Relaxed structures: GaAl2Sb3

Hydrostatic pressure was applied to GaAl2Sb3. The atoms and the lattice relaxed at each pressure.

GaAl2Sb3 (P3m1), at 1 GPa, relaxed in PBEsol (VASP):
{"group": "P3m1", "cell": {"a": 4.324, "c": 10.584}, "sites": [["Al", "1b", "1/3", "2/3", 0.3323], ["Al", "1c", "2/3", "1/3", 0.6674], ["Ga", "1a", 0, 0, 0], ["Sb", "1a", 0, 0, 0.2488], ["Sb", "1b", "1/3", "2/3", 0.5834], ["Sb", "1c", "2/3", "1/3", 0.9181]]}

GaAl2Sb3 (P3m1), at 2 GPa, relaxed in PBEsol (VASP):
{"group": "P3m1", "cell": {"a": 4.3, "c": 10.525}, "sites": [["Al", "1b", "1/3", "2/3", 0.3323], ["Al", "1c", "2/3", "1/3", 0.6674], ["Ga", "1a", 0, 0, 0], ["Sb", "1a", 0, 0, 0.2488], ["Sb", "1b", "1/3", "2/3", 0.5834], ["Sb", "1c", "2/3", "1/3", 0.9181]]}

GaAl2Sb3 (P3m1), at 3 GPa, relaxed in PBEsol (VASP):
{"group": "P3m1", "cell": {"a": 4.278, "c": 10.471}, "sites": [["Al", "1b", "1/3", "2/3", 0.3323], ["Al", "1c", "2/3", "1/3", 0.6675], ["Ga", "1a", 0, 0, 0], ["Sb", "1a", 0, 0, 0.2487], ["Sb", "1b", "1/3", "2/3", 0.5834], ["Sb", "1c", "2/3", "1/3", 0.9182]]}

GaAl2Sb3 (P3m1), at 4 GPa, relaxed in PBEsol (VASP):
{"group": "P3m1", "cell": {"a": 4.257, "c": 10.421}, "sites": [["Al", "1b", "1/3", "2/3", 0.3323], ["Al", "1c", "2/3", "1/3", 0.6675], ["Ga", "1a", 0, 0, 0.9999], ["Sb", "1a", 0, 0, 0.2487], ["Sb", "1b", "1/3", "2/3", 0.5833], ["Sb", "1c", "2/3", "1/3", 0.9182]]}

GaAl2Sb3 (P3m1), at 4 GPa, relaxed in PBE (CP2K):
{"group": "P3m1", "cell": {"a": 4.307, "c": 10.538}, "sites": [["Al", "1b", "1/3", "2/3", 0.3328], ["Al", "1c", "2/3", "1/3", 0.6667], ["Ga", "1a", 0, 0, 0.0001], ["Sb", "1a", 0, 0, 0.2501], ["Sb", "1b", "1/3", "2/3", 0.5834], ["Sb", "1c", "2/3", "1/3", 0.9168]]}
